Relaxed structures: K2Ba2BiSb

Biaxial strain was applied to K2Ba2BiSb in the (100) plane. Positive strain is tensile. Indices refer to the conventional cell of the ordered crystal (P-4m2). On the cubic axes of the simpler crystal in which Bi and Sb aren't told apart, (100) is of the type {110}. The atoms and the rest of the lattice relaxed, so that the only stress is the imposed one.

K2Ba2BiSb (P-4m2), relaxed in r2SCAN:
{"group": "P-4m2", "cell": {"a": 5.875, "c": 16.621}, "sites": [["Ba", "1a", 0, 0, 0], ["Ba", "1d", 0, 0, 0.5], ["Ba", "2f", 0.5, 0.5, 0.2534], ["Bi", "2g", 0, 0.5, 0.1266], ["K", "1b", 0.5, 0.5, 0], ["K", "1c", 0.5, 0.5, 0.5], ["K", "2e", 0, 0, 0.2526], ["Sb", "2g", 0, 0.5, 0.6234]]}

K2Ba2BiSb (P-4m2), relaxed in PBEsol:
{"group": "P-4m2", "cell": {"a": 5.797, "c": 16.402}, "sites": [["Ba", "1a", 0, 0, 0], ["Ba", "1d", 0, 0, 0.5], ["Ba", "2f", 0.5, 0.5, 0.2536], ["Bi", "2g", 0, 0.5, 0.1268], ["K", "1b", 0.5, 0.5, 0], ["K", "1c", 0.5, 0.5, 0.5], ["K", "2e", 0, 0, 0.2528], ["Sb", "2g", 0, 0.5, 0.6232]]}

K2Ba2BiSb (P-4m2), relaxed in r2SCAN+D3(BJ)-ATM:
{"group": "P-4m2", "cell": {"a": 5.84, "c": 16.521}, "sites": [["Ba", "1a", 0, 0, 0], ["Ba", "1d", 0, 0, 0.5], ["Ba", "2f", 0.5, 0.5, 0.2534], ["Bi", "2g", 0, 0.5, 0.1266], ["K", "1b", 0.5, 0.5, 0], ["K", "1c", 0.5, 0.5, 0.5], ["K", "2e", 0, 0, 0.2526], ["Sb", "2g", 0, 0.5, 0.6234]]}

K2Ba2BiSb (P-4m2), -0.75% biaxial strain in the (100) plane, relaxed in r2SCAN:
{"group": "Pmm2", "cell": {"a": 5.831, "b": 5.912, "c": 16.497}, "sites": [["Ba", "1a", 0, 0, 0.2506], ["Ba", "1a", 0, 0, 0.7507], ["Ba", "1d", 0.5, 0.5, 0.004], ["Ba", "1d", 0.5, 0.5, 0.4973], ["Bi", "1b", 0, 0.5, 0.8766], ["Bi", "1c", 0.5, 0, 0.6234], ["K", "1a", 0, 0, 0.0019], ["K", "1a", 0, 0, 0.4968], ["K", "1d", 0.5, 0.5, 0.2494], ["K", "1d", 0.5, 0.5, 0.7493], ["Sb", "1b", 0, 0.5, 0.3734], ["Sb", "1c", 0.5, 0, 0.1266]]}

K2Ba2BiSb (P-4m2), -0.75% biaxial strain in the (100) plane, relaxed in PBEsol:
{"group": "Pmm2", "cell": {"a": 5.753, "b": 5.835, "c": 16.279}, "sites": [["Ba", "1a", 0, 0, 0.2506], ["Ba", "1a", 0, 0, 0.7508], ["Ba", "1d", 0.5, 0.5, 0.0043], ["Ba", "1d", 0.5, 0.5, 0.4971], ["Bi", "1b", 0, 0.5, 0.8767], ["Bi", "1c", 0.5, 0, 0.6232], ["K", "1a", 0, 0, 0.0021], ["K", "1a", 0, 0, 0.4965], ["K", "1d", 0.5, 0.5, 0.2494], ["K", "1d", 0.5, 0.5, 0.7492], ["Sb", "1b", 0, 0.5, 0.3732], ["Sb", "1c", 0.5, 0, 0.1268]]}

K2Ba2BiSb (P-4m2), -1.5% biaxial strain in the (100) plane, relaxed in r2SCAN:
{"group": "Pmm2", "cell": {"a": 5.787, "b": 5.95, "c": 16.372}, "sites": [["Ba", "1a", 0, 0, 0.2513], ["Ba", "1a", 0, 0, 0.7515], ["Ba", "1d", 0.5, 0.5, 0.0047], ["Ba", "1d", 0.5, 0.5, 0.498], ["Bi", "1b", 0, 0.5, 0.8766], ["Bi", "1c", 0.5, 0, 0.6233], ["K", "1a", 0, 0, 0.0013], ["K", "1a", 0, 0, 0.4961], ["K", "1d", 0.5, 0.5, 0.2488], ["K", "1d", 0.5, 0.5, 0.7485], ["Sb", "1b", 0, 0.5, 0.3734], ["Sb", "1c", 0.5, 0, 0.1266]]}

K2Ba2BiSb (P-4m2), -1.5% biaxial strain in the (100) plane, relaxed in PBEsol:
{"group": "Pmm2", "cell": {"a": 5.71, "b": 5.873, "c": 16.156}, "sites": [["Ba", "1a", 0, 0, 0.2513], ["Ba", "1a", 0, 0, 0.7516], ["Ba", "1d", 0.5, 0.5, 0.0051], ["Ba", "1d", 0.5, 0.5, 0.4978], ["Bi", "1b", 0, 0.5, 0.8767], ["Bi", "1c", 0.5, 0, 0.6232], ["K", "1a", 0, 0, 0.0014], ["K", "1a", 0, 0, 0.4958], ["K", "1d", 0.5, 0.5, 0.2487], ["K", "1d", 0.5, 0.5, 0.7484], ["Sb", "1b", 0, 0.5, 0.3732], ["Sb", "1c", 0.5, 0, 0.1267]]}

K2Ba2BiSb (P-4m2), -2.25% biaxial strain in the (100) plane, relaxed in r2SCAN:
{"group": "Pmm2", "cell": {"a": 5.743, "b": 5.988, "c": 16.247}, "sites": [["Ba", "1a", 0, 0, 0.252], ["Ba", "1a", 0, 0, 0.7523], ["Ba", "1d", 0.5, 0.5, 0.0055], ["Ba", "1d", 0.5, 0.5, 0.4988], ["Bi", "1b", 0, 0.5, 0.8765], ["Bi", "1c", 0.5, 0, 0.6233], ["K", "1a", 0, 0, 0.0005], ["K", "1a", 0, 0, 0.4954], ["K", "1d", 0.5, 0.5, 0.2481], ["K", "1d", 0.5, 0.5, 0.7478], ["Sb", "1b", 0, 0.5, 0.3733], ["Sb", "1c", 0.5, 0, 0.1266]]}

K2Ba2BiSb (P-4m2), -2.25% biaxial strain in the (100) plane, relaxed in PBEsol:
{"group": "Pmm2", "cell": {"a": 5.666, "b": 5.912, "c": 16.033}, "sites": [["Ba", "1a", 0, 0, 0.2521], ["Ba", "1a", 0, 0, 0.7524], ["Ba", "1d", 0.5, 0.5, 0.0058], ["Ba", "1d", 0.5, 0.5, 0.4986], ["Bi", "1b", 0, 0.5, 0.8767], ["Bi", "1c", 0.5, 0, 0.6232], ["K", "1a", 0, 0, 0.0006], ["K", "1a", 0, 0, 0.495], ["K", "1d", 0.5, 0.5, 0.2481], ["K", "1d", 0.5, 0.5, 0.7476], ["Sb", "1b", 0, 0.5, 0.3732], ["Sb", "1c", 0.5, 0, 0.1267]]}

K2Ba2BiSb (P-4m2), -2.25% biaxial strain in the (100) plane, relaxed in r2SCAN+D3(BJ)-ATM:
{"group": "Pmm2", "cell": {"a": 5.708, "b": 5.955, "c": 16.151}, "sites": [["Ba", "1a", 0, 0, 0.2522], ["Ba", "1a", 0, 0, 0.7525], ["Ba", "1d", 0.5, 0.5, 0.0057], ["Ba", "1d", 0.5, 0.5, 0.4989], ["Bi", "1b", 0, 0.5, 0.8765], ["Bi", "1c", 0.5, 0, 0.6233], ["K", "1a", 0, 0, 0.0004], ["K", "1a", 0, 0, 0.4952], ["K", "1d", 0.5, 0.5, 0.248], ["K", "1d", 0.5, 0.5, 0.7476], ["Sb", "1b", 0, 0.5, 0.3733], ["Sb", "1c", 0.5, 0, 0.1266]]}

K2Ba2BiSb (P-4m2), -2.25% biaxial strain in the (100) plane, other dimensions held, relaxed in r2SCAN:
{"group": "Pmm2", "cell": {"a": 5.743, "b": 5.875, "c": 16.247}, "sites": [["Ba", "1a", 0, 0, 0.2512], ["Ba", "1a", 0, 0, 0.7513], ["Ba", "1d", 0.5, 0.5, 0.0046], ["Ba", "1d", 0.5, 0.5, 0.4979], ["Bi", "1b", 0, 0.5, 0.8766], ["Bi", "1c", 0.5, 0, 0.6233], ["K", "1a", 0, 0, 0.0014], ["K", "1a", 0, 0, 0.4962], ["K", "1d", 0.5, 0.5, 0.2489], ["K", "1d", 0.5, 0.5, 0.7487], ["Sb", "1b", 0, 0.5, 0.3733], ["Sb", "1c", 0.5, 0, 0.1266]]}

K2Ba2BiSb (P-4m2), -2.25% biaxial strain in the (100) plane, other dimensions held, relaxed in PBEsol:
{"group": "Pmm2", "cell": {"a": 5.666, "b": 5.797, "c": 16.033}, "sites": [["Ba", "1a", 0, 0, 0.2512], ["Ba", "1a", 0, 0, 0.7514], ["Ba", "1d", 0.5, 0.5, 0.0049], ["Ba", "1d", 0.5, 0.5, 0.4977], ["Bi", "1b", 0, 0.5, 0.8767], ["Bi", "1c", 0.5, 0, 0.6232], ["K", "1a", 0, 0, 0.0016], ["K", "1a", 0, 0, 0.4959], ["K", "1d", 0.5, 0.5, 0.2489], ["K", "1d", 0.5, 0.5, 0.7486], ["Sb", "1b", 0, 0.5, 0.3732], ["Sb", "1c", 0.5, 0, 0.1267]]}
